Crystal record: Ca2Mn2O5 (Pbam)

The starting structure is Materials Project mp-20443.

VASP relaxed the atoms and the lattice in PBE+U, with PBE PAW potentials (O, Ca_pv, Mn_pv), a 520 eV cutoff, Gaussian smearing of 0.05 eV, U = 3.9 eV on Mn d and 4×2×6 k-points along the computed cell's own vectors. r2SCAN was run once at that geometry, with no U, from the same starting spins. The spins are collinear and spin–orbit coupling is left out, so no moment has an orbital part. An atom's moment is the part within a sphere round it, so the atoms' moments needn't add up to the cell's. In a test, such moments on V to Ni lay typically 0.2 to 0.4 μB from measured ordered moments. In a test, a search of spin orders like the one below ended with antiparallel spins for three in four known antiferromagnets, and with parallel ones for seven in eight ferromagnets.

Computing times, on virtual CPUs of a shared server
Method | k-points | Work | Runs | Total CPU time
PBE+U (VASP) | 4×2×6 | 1 cell of 18 atoms, relaxed | 4 | 60 min
r2SCAN (VASP) | 4×2×6 | 1 cell of 18 atoms, fixed geometry | 1 | 33 min
A total includes any relaxation, mostly from another method's geometry, and further runs for band edges, spin states, other properties or references, whose cells and meshes can differ.

A machine-learned potential finds that the relaxed structure, once disturbed, distorts and gains about 10 meV per atom or more. The PBE+U formation energy is against the pure elements, each relaxed by the same method but with no U on Mn. It includes the fitted corrections of Wang et al. (2021) that the Materials Project uses: −0.687 eV for each O and −1.668 eV for each Mn. In a test on known compounds, such values lay typically 0.05 eV per atom from measured enthalpies, and over 0.18 in one case of ten. It doesn't show whether the crystal is stable against other compounds.

The crystal is orthorhombic (Pbam). Its 18-atom cell in extended XYZ format, in Å:
18
Lattice="5.5497 0 0 0 10.1553 0 0 0 3.8564" pbc="T T T"
O 0 5.078 0
O 3.253 3.023 0
O 0.478 2.055 0
O 5.072 8.101 0
O 4.303 1.061 1.928
O 1.247 9.094 1.928
O 2.297 7.132 0
O 4.021 6.139 1.928
O 2.775 0 0
O 1.528 4.017 1.928
Ca 3.79 8.812 1.928
Ca 1.759 1.344 1.928
Ca 1.016 6.421 1.928
Ca 4.534 3.734 1.928
Mn 3.994 6.29 0
Mn 1.556 3.865 0
Mn 4.33 1.212 0
Mn 1.219 8.943 0

Spin moments in μB, in the same order of atoms:
PBE+U: 0.00 0.03 0.03 0.03 −0.01 −0.01 0.03 −0.01 0.00 −0.01 0.01 0.01 0.01 0.01 3.81 3.81 3.81 3.81
r2SCAN: 0.04 0.08 0.08 0.08 0.04 0.04 0.08 0.04 0.04 0.04 0.01 0.01 0.01 0.01 3.67 3.67 3.67 3.67

Net spin moment of the 18-atom cell: PBE+U gives 16.00 μB, r2SCAN gives 16.00 μB
Formation energy: PBE+U gives −2.590 eV/atom
Volume: PBE+U gives 12.07 Å³ per atom

In PBE+U the state given has parallel spins, and a gap at the computed k-points. Its spins started with sizes of 5 μB on Mn. The crystal was first relaxed from a start with parallel spins, and two other patterns of signs were then tried at that geometry. The first state is the one given. The nearest other had antiparallel spins that cancel, and lay 2 meV per atom of Mn above it. So small a difference leaves the true order open. The relaxation kept the symmetry of the atoms and their starting spins. Any distortions of under 0.02 Å were then averaged out.